Relaxed structures: InGa3As2Sb2

In InGa3As2Sb2, a fraction x of the Ga atoms was replaced by Al. Every composition used one cell of 8 atoms with 3 of these sites, and the atoms and the lattice relaxed.

InAlGa2As2Sb2 (Pm), relaxed in PBEsol (VASP):
{"group": "Pm", "cell": {"a": 6.951, "b": 4.24, "c": 7.336, "beta": 90.02}, "sites": [["Al", "1a", 0.4891, 0, 0.1478], ["As", "1a", 0.134, 0, 0.1469], ["As", "1a", 0.6301, 0, 0.8365], ["Ga", "1a", 0.9872, 0, 0.8451], ["Ga", "1b", 0.513, 0.5, 0.6856], ["In", "1b", 0.0112, 0.5, 0.3207], ["Sb", "1b", 0.1303, 0.5, 0.6834], ["Sb", "1b", 0.6092, 0.5, 0.3338]]}
